Relaxed structures: TaMo

In TaMo, every Ta atom was replaced by Ti, Nb or W. Each began in the structure of TaMo, and the atoms and the lattice relaxed within its symmetry.

NbMo (Cmmm), relaxed in PBEsol (GPAW):
{"group": "Cmmm", "cell": {"a": 3.193, "b": 4.541, "c": 4.481}, "sites": [["Mo", "2c", 0, 0.5, 0.5], ["Nb", "2a", 0, 0, 0]]}

WMo (Cmmm), held on the lattice of TaMo, relaxed in PBEsol (GPAW):
{"group": "Cmmm", "cell": {"a": 3.199, "b": 4.606, "c": 4.443}, "sites": [["Mo", "2c", 0, 0.5, 0.5], ["W", "2a", 0, 0, 0]]}
